Computed properties of LiPtCu (Imma)

LiPtCu was built from MgAuCu (Imma; itself made from MgCu2 by substitution) by replacing Mg by Li, then replacing Au by Pt.

How was it computed?
PBE: plane-wave DFT (Quantum ESPRESSO), gave the structure
SevenNet-0: machine-learned potential, relaxed for itself
LAK: meta-GGA DFT (VASP), relaxed for itself

Computing times, on virtual CPUs of a shared server
Method | k-points | One run
PBE (Quantum ESPRESSO) | 9×9×9 | 2.5 min on 8 CPUs
LAK (VASP) | 9×9×9 | not given
SevenNet-0 | n/a | under 1 s on 1 CPU
One run is the wall time to compute the 6-atom cell from scratch, at fixed geometry with those k-points, plus any analysis of its bands, orbitals and charges, which differs between methods.

The density of states is a broadened average over interpolated bands, and can be 20% or more from the value at the Fermi level itself.

Where are the atoms?
The crystal is orthorhombic (Imma). Its primitive cell in JSON:
{"lattice_angstrom": [[-2.4325, 2.6565, 3.5381], [2.4325, -2.6565, 3.5381], [2.4325, 2.6565, -3.5381]], "species": ["Li", "Li", "Cu", "Cu", "Pt", "Pt"], "fractional": [[0.8826, 0.6326, 0.25], [0.1174, 0.3674, 0.75], [0.5, 0.0, 0.0], [0.5, 0.5, 0.5], [0.5, 0.0, 0.5], [0.0, 0.0, 0.0]]}

What does the calculation predict?
Property | Method and value
Formation energy (eV/atom) | PBE gives −0.337, SevenNet-0 gives −0.366
Volume per atom (Å³) | PBE gives 15.24, SevenNet-0 gives 15.37, LAK gives 15.60
Bulk modulus (GPa) | SevenNet-0 gives 110
Density of states at E_F (states/eV per atom) | PBE gives 0.39, LAK gives 0.34
Shear modulus (GPa) | SevenNet-0 gives 39
Debye temperature from elasticity (K) | SevenNet-0 gives 272

It has no band gap in PBE, and the states at the Fermi level are mainly Pt d and Cu d. Local-orbital PBEsol in the program SIESTA disagrees on the shear modulus, giving 59 GPa.

What is known of its stability?
At 0 K, local-orbital PBEsol in the program SIESTA finds no imaginary vibration at the zone centre.